Relaxed structures: Bi3SbTe6

Biaxial strain was applied to Bi3SbTe6 in the (0001) plane. Positive strain is tensile. The atoms and the rest of the lattice relaxed, so that the only stress is the imposed one.

Bi3SbTe6 (R3m), +1% biaxial strain in the (0001) plane, relaxed in PBE+D3(BJ) (VASP):
{"group": "R3m", "cell": {"a": 4.402, "c": 59.649}, "sites": [["Bi", "3a", 0, 0, 0.199], ["Bi", "3a", 0, 0, 0.2999], ["Bi", "3a", 0, 0, 0.701], ["Sb", "3a", 0, 0, 0.7999], ["Te", "3a", 0, 0, 0.0005], ["Te", "3a", 0, 0, 0.1057], ["Te", "3a", 0, 0, 0.3966], ["Te", "3a", 0, 0, 0.4985], ["Te", "3a", 0, 0, 0.6043], ["Te", "3a", 0, 0, 0.8947]]}

Bi3SbTe6 (R3m), +2% biaxial strain in the (0001) plane, relaxed in PBE+D3(BJ) (VASP):
{"group": "R3m", "cell": {"a": 4.446, "c": 59.003}, "sites": [["Bi", "3a", 0, 0, 0.299], ["Bi", "3a", 0, 0, 0.7001], ["Bi", "3a", 0, 0, 0.801], ["Sb", "3a", 0, 0, 0.2001], ["Te", "3a", 0, 0, 0.1053], ["Te", "3a", 0, 0, 0.3957], ["Te", "3a", 0, 0, 0.5015], ["Te", "3a", 0, 0, 0.6034], ["Te", "3a", 0, 0, 0.8944], ["Te", "3a", 0, 0, 0.9995]]}

Bi3SbTe6 (R3m), +2% biaxial strain in the (0001) plane, other dimensions held, relaxed in PBE+D3(BJ) (VASP):
{"group": "R3m", "cell": {"a": 4.446, "c": 60.308}, "sites": [["Bi", "3a", 0, 0, 0.2993], ["Bi", "3a", 0, 0, 0.6998], ["Bi", "3a", 0, 0, 0.8013], ["Sb", "3a", 0, 0, 0.1998], ["Te", "3a", 0, 0, 0.106], ["Te", "3a", 0, 0, 0.3949], ["Te", "3a", 0, 0, 0.5015], ["Te", "3a", 0, 0, 0.6042], ["Te", "3a", 0, 0, 0.8936], ["Te", "3a", 0, 0, 0.9995]]}
